Relaxed structures: HfTa2NbC4

One point defect at a time was put into HfTa2NbC4: Ta-on-Nb antisite; Hf vacancy. The perfect cell has 32 atoms. Its lattice was held, and the atoms relaxed.

HfTa2NbC4 (Cmmm), relaxed in r2SCAN (VASP):
{"group": "Cmmm", "cell": {"a": 6.376, "b": 9.017, "c": 3.184}, "sites": [["C", "4h", 0.2467, 0.5, 0.5], ["C", "4i", 0, 0.2515, 0], ["Hf", "2a", 0, 0, 0], ["Nb", "2b", 0, 0.5, 0], ["Ta", "4f", 0.25, 0.25, 0.5]]}

A neutral Ta-on-Nb antisite in HfTa2NbC4 (Cmmm), 32-atom cell, relaxed in r2SCAN (VASP):
{"group": "Immm", "cell": {"a": 6.376, "b": 9.017, "c": 12.736}, "sites": [["C", "4g", 0, 0.2515, 0], ["C", "4h", 0, 0.2531, 0.5], ["C", "8l", 0, 0.2512, 0.2499], ["C", "8m", 0.2453, 0.5, 0.376], ["C", "8m", 0.2473, 0.5, 0.1252], ["Hf", "2a", 0, 0, 0], ["Hf", "2c", 0, 0, 0.5], ["Hf", "4i", 0, 0, 0.2494], ["Nb", "2d", 0, 0.5, 0], ["Nb", "4j", 0, 0.5, 0.2497], ["Ta", "2b", 0, 0.5, 0.5], ["Ta", "16o", 0.2494, 0.2518, 0.1255]]}

A neutral Ta-on-Nb antisite in HfTa2NbC4 (Cmmm), 32-atom cell, relaxed in PBE (VASP):
{"group": "Immm", "cell": {"a": 6.39, "b": 9.035, "c": 12.763}, "sites": [["C", "4g", 0, 0.2518, 0], ["C", "4h", 0, 0.2531, 0.5], ["C", "8l", 0, 0.2515, 0.2499], ["C", "8m", 0.245, 0.5, 0.3758], ["C", "8m", 0.2466, 0.5, 0.1251], ["Hf", "2a", 0, 0, 0], ["Hf", "2c", 0, 0, 0.5], ["Hf", "4i", 0, 0, 0.2495], ["Nb", "2d", 0, 0.5, 0], ["Nb", "4j", 0, 0.5, 0.2496], ["Ta", "2b", 0, 0.5, 0.5], ["Ta", "16o", 0.2495, 0.2514, 0.1254]]}

A neutral Hf vacancy in HfTa2NbC4 (Cmmm), 32-atom cell, relaxed in r2SCAN (VASP):
{"group": "Immm", "cell": {"a": 6.376, "b": 9.017, "c": 12.736}, "sites": [["C", "4g", 0, 0.2518, 0], ["C", "4h", 0, 0.2528, 0.5], ["C", "8l", 0, 0.2524, 0.2496], ["C", "8m", 0.2418, 0.5, 0.3721], ["C", "8m", 0.2462, 0.5, 0.1241], ["Hf", "2c", 0, 0, 0.5], ["Hf", "4i", 0, 0, 0.2496], ["Nb", "2b", 0, 0.5, 0.5], ["Nb", "2d", 0, 0.5, 0], ["Nb", "4j", 0, 0.5, 0.2415], ["Ta", "16o", 0.2472, 0.2389, 0.122]]}

A neutral Hf vacancy in HfTa2NbC4 (Cmmm), 32-atom cell, relaxed in PBE (VASP):
{"group": "Immm", "cell": {"a": 6.39, "b": 9.035, "c": 12.763}, "sites": [["C", "4g", 0, 0.2515, 0], ["C", "4h", 0, 0.253, 0.5], ["C", "8l", 0, 0.2526, 0.2497], ["C", "8m", 0.2419, 0.5, 0.3729], ["C", "8m", 0.2456, 0.5, 0.1242], ["Hf", "2c", 0, 0, 0.5], ["Hf", "4i", 0, 0, 0.2493], ["Nb", "2b", 0, 0.5, 0.5], ["Nb", "2d", 0, 0.5, 0], ["Nb", "4j", 0, 0.5, 0.2426], ["Ta", "16o", 0.2473, 0.2403, 0.1223]]}
